Crystal record: AgTlGe2O6 (R-3)

This crystal was modelled from AgInGe2O6 (R-3; itself made from MgCO3 by substitution) by replacing In by Tl.

Structure relaxed by PBEsol in the program GPAW. Also run on that structure: the hybrid HSE06 (VASP) and SCAN (VASP). Relaxed separately: the machine-learned potential SevenNet-0.

Computing times, on virtual CPUs of a shared server
Method | k-points | One run
PBEsol (GPAW) | 6×6×6 | 4.5 min on 4 CPUs
SCAN (VASP) | 6×6×6 | not given
HSE06 (VASP) | 3×3×3 | not given
SevenNet-0 | n/a | under 1 s on 1 CPU
One run is the wall time to compute the 10-atom cell from scratch, at fixed geometry with those k-points, plus any analysis of its bands, orbitals and charges, which differs between methods.

Spin-orbit coupling is left out of the properties listed below, though the crystal holds Tl.

{"space_group": "R-3 (No. 148, hexagonal axes)", "abc_angstrom": [5.24, 5.24, 17.744], "angles": [90, 90, 120], "sites": [["O", "18f", 0.3416, 0.0489, 0.2261], ["Ge", "6c", 0, 0, 0.1719], ["Ag", "3a", 0, 0, 0], ["Tl", "3b", 0, 0, 0.5]]}

Tl has 6 O at 2.24 Å; Ag has 2 Ge at 3.05 and 6 O at 2.49 Å.

At 0 K, SevenNet-0 finds almost no stiffness against one strain.

Band gap (eV): PBEsol gives 0.44, HSE06 gives 2.03, SCAN gives 0.70
Formation energy (eV/atom): PBEsol gives −1.100, SevenNet-0 gives −1.092
Volume per atom (Å³): PBEsol gives 14.06, SevenNet-0 gives 14.80
Harmonic-mean electron mass (m_e): SCAN gives 0.300

In PBEsol the gap is nearly direct; the valence edge is mainly Ag d and O p.